Relaxed structures: WMo2Cr

In WMo2Cr, one W atom in 8 was replaced by Ta or Re. All runs used one cell of 32 atoms, in which the atoms and the lattice relaxed.

WMo2Cr (P4mm), relaxed in r2SCAN+SOC:
{"group": "P4mm", "cell": {"a": 3.086, "c": 6.17}, "sites": [["Cr", "1b", 0.5, 0.5, 0.24], ["Mo", "1a", 0, 0, 0.482], ["Mo", "1b", 0.5, 0.5, 0.7386], ["W", "1a", 0, 0, 0.9999]]}

WMo2Cr (P4mm), relaxed in HSE06:
{"group": "P4mm", "cell": {"a": 3.074, "c": 6.148}, "sites": [["Cr", "1b", 0.5, 0.5, 0.2404], ["Mo", "1a", 0, 0, 0.4819], ["Mo", "1b", 0.5, 0.5, 0.7375], ["W", "1a", 0, 0, 0.0008]]}

WMo2Cr (P4mm), relaxed in HSE12s:
{"group": "P4mm", "cell": {"a": 3.071, "c": 6.139}, "sites": [["Cr", "1b", 0.5, 0.5, 0.2403], ["Mo", "1a", 0, 0, 0.4818], ["Mo", "1b", 0.5, 0.5, 0.7372], ["W", "1a", 0, 0, 0.0011]]}

Ta substituting for W in WMo2Cr (P4mm), 1 in 8, relaxed in r2SCAN:
{"group": "I4mm", "cell": {"a": 8.74, "c": 12.357}, "sites": [["Cr", "8d", 0, 0.2494, 0.6197], ["Cr", "8d", 0, 0.2527, 0.121], ["Mo", "2a", 0, 0, 0.2419], ["Mo", "2a", 0, 0, 0.7409], ["Mo", "4b", 0, 0.5, 0.2412], ["Mo", "8c", 0.2499, 0.2499, 0.2408], ["Mo", "8d", 0, 0.2495, 0.3695], ["Mo", "8d", 0, 0.2517, 0.8683], ["Ta", "2a", 0, 0, 0.0001], ["W", "2a", 0, 0, 0.5001], ["W", "4b", 0, 0.5, 0.4999], ["W", "8c", 0.2496, 0.2496, 0.4998]]}

Ta substituting for W in WMo2Cr (P4mm), 1 in 8, relaxed in PBEsol:
{"group": "I4mm", "cell": {"a": 8.687, "c": 12.283}, "sites": [["Cr", "8d", 0, 0.2495, 0.6198], ["Cr", "8d", 0, 0.2525, 0.121], ["Mo", "2a", 0, 0, 0.242], ["Mo", "2a", 0, 0, 0.7409], ["Mo", "4b", 0, 0.5, 0.2412], ["Mo", "8c", 0.2499, 0.2499, 0.2409], ["Mo", "8d", 0, 0.2496, 0.3695], ["Mo", "8d", 0, 0.2515, 0.8683], ["Ta", "2a", 0, 0, 0], ["W", "2a", 0, 0, 0.5001], ["W", "4b", 0, 0.5, 0.4999], ["W", "8c", 0.2495, 0.2495, 0.4997]]}

Ta substituting for W in WMo2Cr (P4mm), 1 in 8, relaxed in r2SCAN+SOC:
{"group": "I4mm", "cell": {"a": 8.74, "c": 12.354}, "sites": [["Cr", "8d", 0, 0.2494, 0.6198], ["Cr", "8d", 0, 0.2526, 0.121], ["Mo", "2a", 0, 0, 0.2418], ["Mo", "2a", 0, 0, 0.7409], ["Mo", "4b", 0, 0.5, 0.2411], ["Mo", "8c", 0.2499, 0.2499, 0.2408], ["Mo", "8d", 0, 0.2495, 0.3696], ["Mo", "8d", 0, 0.2517, 0.8683], ["Ta", "2a", 0, 0, 0.0002], ["W", "2a", 0, 0, 0.5001], ["W", "4b", 0, 0.5, 0.4999], ["W", "8c", 0.2496, 0.2496, 0.4998]]}

Ta substituting for W in WMo2Cr (P4mm), 1 in 8, relaxed in HSE06:
{"group": "I4mm", "cell": {"a": 8.706, "c": 12.314}, "sites": [["Cr", "8d", 0, 0.2493, 0.6199], ["Cr", "8d", 0, 0.2528, 0.1213], ["Mo", "2a", 0, 0, 0.2419], ["Mo", "2a", 0, 0, 0.7408], ["Mo", "4b", 0, 0.5, 0.2411], ["Mo", "8c", 0.25, 0.25, 0.2407], ["Mo", "8d", 0, 0.2495, 0.369], ["Mo", "8d", 0, 0.2518, 0.8677], ["Ta", "2a", 0, 0, 0.0007], ["W", "2a", 0, 0, 0.5005], ["W", "4b", 0, 0.5, 0.0004], ["W", "8c", 0.2496, 0.2496, 0.5002]]}

Re substituting for W in WMo2Cr (P4mm), 1 in 8, relaxed in r2SCAN:
{"group": "I4mm", "cell": {"a": 8.723, "c": 12.333}, "sites": [["Cr", "8d", 0, 0.2492, 0.1197], ["Cr", "8d", 0, 0.2502, 0.6201], ["Mo", "2a", 0, 0, 0.2403], ["Mo", "2a", 0, 0, 0.741], ["Mo", "4b", 0, 0.5, 0.2408], ["Mo", "8c", 0.2499, 0.2499, 0.7411], ["Mo", "8d", 0, 0.2491, 0.8698], ["Mo", "8d", 0, 0.2503, 0.3691], ["Re", "2a", 0, 0, 0.0003], ["W", "2a", 0, 0, 0.4997], ["W", "4b", 0, 0.5, 0.4998], ["W", "8c", 0.2496, 0.2496, 0]]}

Re substituting for W in WMo2Cr (P4mm), 1 in 8, relaxed in PBEsol:
{"group": "I4mm", "cell": {"a": 8.668, "c": 12.264}, "sites": [["Cr", "8d", 0, 0.2494, 0.1199], ["Cr", "8d", 0, 0.2503, 0.6202], ["Mo", "2a", 0, 0, 0.2401], ["Mo", "2a", 0, 0, 0.741], ["Mo", "4b", 0, 0.5, 0.2408], ["Mo", "8c", 0.2499, 0.2499, 0.741], ["Mo", "8d", 0, 0.2492, 0.8697], ["Mo", "8d", 0, 0.2503, 0.3691], ["Re", "2a", 0, 0, 0.0004], ["W", "2a", 0, 0, 0.4997], ["W", "4b", 0, 0.5, 0.4998], ["W", "8c", 0.2496, 0.2496, 0]]}

Re substituting for W in WMo2Cr (P4mm), 1 in 8, relaxed in r2SCAN+SOC:
{"group": "I4mm", "cell": {"a": 8.721, "c": 12.332}, "sites": [["Cr", "8d", 0, 0.2491, 0.1197], ["Cr", "8d", 0, 0.2503, 0.6202], ["Mo", "2a", 0, 0, 0.2403], ["Mo", "2a", 0, 0, 0.7409], ["Mo", "4b", 0, 0.5, 0.2407], ["Mo", "8c", 0.2499, 0.2499, 0.7411], ["Mo", "8d", 0, 0.2491, 0.8698], ["Mo", "8d", 0, 0.2503, 0.3691], ["Re", "2a", 0, 0, 0.0002], ["W", "2a", 0, 0, 0.4998], ["W", "4b", 0, 0.5, 0.4998], ["W", "8c", 0.2497, 0.2497, 0.0001]]}

Re substituting for W in WMo2Cr (P4mm), 1 in 8, relaxed in HSE06:
{"group": "I4mm", "cell": {"a": 8.688, "c": 12.282}, "sites": [["Cr", "8d", 0, 0.249, 0.1197], ["Cr", "8d", 0, 0.2503, 0.6203], ["Mo", "2a", 0, 0, 0.2402], ["Mo", "2a", 0, 0, 0.741], ["Mo", "4b", 0, 0.5, 0.2407], ["Mo", "8c", 0.2499, 0.2499, 0.7411], ["Mo", "8d", 0, 0.2489, 0.8694], ["Mo", "8d", 0, 0.2503, 0.3686], ["Re", "2a", 0, 0, 0.0005], ["W", "2a", 0, 0, 0.5003], ["W", "4b", 0, 0.5, 0.0003], ["W", "8c", 0.2497, 0.2497, 0.0005]]}

Re substituting for W in WMo2Cr (P4mm), 1 in 8, relaxed in HSE12s:
{"group": "I4mm", "cell": {"a": 8.677, "c": 12.263}, "sites": [["Cr", "8d", 0, 0.249, 0.1197], ["Cr", "8d", 0, 0.2502, 0.6203], ["Mo", "2a", 0, 0, 0.24], ["Mo", "2a", 0, 0, 0.7408], ["Mo", "4b", 0, 0.5, 0.2405], ["Mo", "8c", 0.2499, 0.2499, 0.7409], ["Mo", "8d", 0, 0.2488, 0.8694], ["Mo", "8d", 0, 0.2503, 0.3686], ["Re", "2a", 0, 0, 0.0006], ["W", "2a", 0, 0, 0.5005], ["W", "4b", 0, 0.5, 0.0005], ["W", "8c", 0.2497, 0.2497, 0.0007]]}
